Crystal record: Sc3CuGa2AlGe2 (Amm2)

Sc3CuGa2AlGe2 was modelled from Sc3IrGa2AlGe2 (Amm2) by replacing Ir by Cu.

Structure relaxed by r2SCAN in a DFT program. Relaxed separately: PBEsol.

Computing times, on virtual CPUs of a shared AMD EPYC server
Method | k-points | One run
r2SCAN | 8×6×6 | 1.8 min on 1 CPU
PBEsol | 8×6×6 | 76 s on 1 CPU
r2SCAN+SOC | 8×6×6 | 2.8 min on 2 CPUs
One run is the wall time to compute the 9-atom cell from scratch, at fixed geometry with those k-points, plus any analysis of its bands, orbitals and charges, which differs between methods.

The resistivity is only the part that phonons cause in a perfect, ordered crystal, by the Boltzmann equation with harmonic phonons and no thermal expansion. In tests, half of 74 compounds measured 1.1 to 2 times r2SCAN's value, or 1.2 to 2.1 times PBEsol's, in part from their defects. A quarter measured more, carbides often several times as much, and a few about a third less than was computed. The mean over directions is the inverse of the mean conductivity, and is near a polycrystal's value. The density of states is a broadened average over interpolated bands, and can be 20% or more from the value at the Fermi level itself.

The crystal is orthorhombic (Amm2). Its primitive cell in fractional coordinates:
a, b, c = 3.937, 6.769, 6.769 Å; α, β, γ = 121.33°, 90°, 90°
Al 0.5 0.6503 0.6503
Sc 0 0.0102 0.0102
Sc 0 0.8122 0.4068
Sc 0 0.4068 0.8122
Ga 0.5 0.4174 0.1778
Ga 0.5 0.1778 0.4174
Ge 0.5 0.0746 0.7475
Ge 0.5 0.7475 0.0746
Cu 0 0.4179 0.4179

Property | r2SCAN | PBEsol
Formation energy (eV/atom) | −0.669 | −0.666
Volume per atom (Å³) | 17.12 | 16.79
Resistivity from phonons at 300 K (mean over directions), in μΩ cm | 35.9 | 34.7
Bulk modulus (GPa) | n/a | 98
Density of states at E_F (states/eV per atom) | 0.43 | 0.47

It has no band gap in r2SCAN, and the states at the Fermi level are mainly Sc d.

At 0 K, r2SCAN finds no imaginary vibration in a supercell of 108 atoms.